Tetragonal Ta2FeCu from first principles

This crystal was modelled from Hf2FeCu (P4/mmm) by replacing Hf by Ta.

How was it computed?
Structure relaxed by r2SCAN in our DFT code. Relaxed separately: the hybrid HSE06 (our DFT code) and PBEsol (our DFT code).

Computing times, on virtual CPUs of a shared AMD EPYC server
Method | k-points | One run
r2SCAN (our DFT code) | 11×11×5 | 39 s on 1 CPU
r2SCAN (VASP) | 11×11×5 | not given
PBEsol (our DFT code) | 11×11×5 | 24 s on 1 CPU
r2SCAN-L (VASP) | 11×11×5 | not given
r2SCAN (our DFT code, second run) | 11×11×5 | 26 s on 1 CPU
HSE06 (our DFT code) | 9×9×4 | 36 s on 4 CPUs
HISS (our DFT code) | 9×9×4 | 43 s on 4 CPUs
PBEsol+DMFT (w2dynamics) | 18×18×10 | not given
One run is the wall time to compute the 4-atom cell from scratch, at fixed geometry with those k-points, plus any analysis of its bands, orbitals and charges, which differs between methods. DMFT's k-points and times are for primitive cells, which can have fewer atoms, and one run covers its bands and all the iterations of its loop.

r2SCAN tends to overstate a metal's moments. HSE06 tends to make a metal's bands too wide and its moments too large, so a GGA is often nearer to measurement. Bulk Ta2FeCu was computed with parallel spins. At its relaxed geometry under PBEsol, the lower of two antiparallel starts ends within 15 meV per magnetic atom, so the true order is left open. That test may not hold for r2SCAN, which finds much larger moments.

What does the calculation predict?
Property | Method and value
Formation energy (eV/atom) | r2SCAN gives 0.077, HSE06 gives 0.163, PBEsol gives 0.016
Spin moment per atom (μB) | r2SCAN gives 0.27, HSE06 gives 0.34, PBEsol gives 0.24
Volume per atom (Å³) | r2SCAN gives 14.63, HSE06 gives 14.89, PBEsol gives 14.29
Bulk modulus (GPa) | r2SCAN gives 208, PBEsol gives 220

It has no band gap in r2SCAN, and the states at the Fermi level are mainly Ta d and Fe d. It has none in HSE06 or HISS either. All-electron PBEsol in the program Elk has no result, as it failed a test of convergence. The machine-learned potential MACE-MPA-0 has no result, as it relaxes the crystal to another structure. Dynamical mean-field theory (PBEsol+DMFT in w2dynamics; U = 6.6 eV and J = 0.82 eV on Fe d) describes the paramagnet at 600 K. Such results depend on U and J. The paramagnet is a metal whose quasiparticles are damped, so its mass enhancement is rough. It has a mass enhancement of 2.2 and unscreened d moments of up to 1.0 μB.

What is known of its stability?
At 0 K, PBEsol finds no imaginary vibration at the zone centre. In r2SCAN it is unstable against its elements.

Where are the atoms?
Tetragonal, P4/mmm (No. 123), with a = 3.095 Å, c = 6.106 Å
Fe 1c (1/2, 1/2, 0)
Cu 1d (1/2, 1/2, 1/2)
Ta 2g (0, 0, 0.244)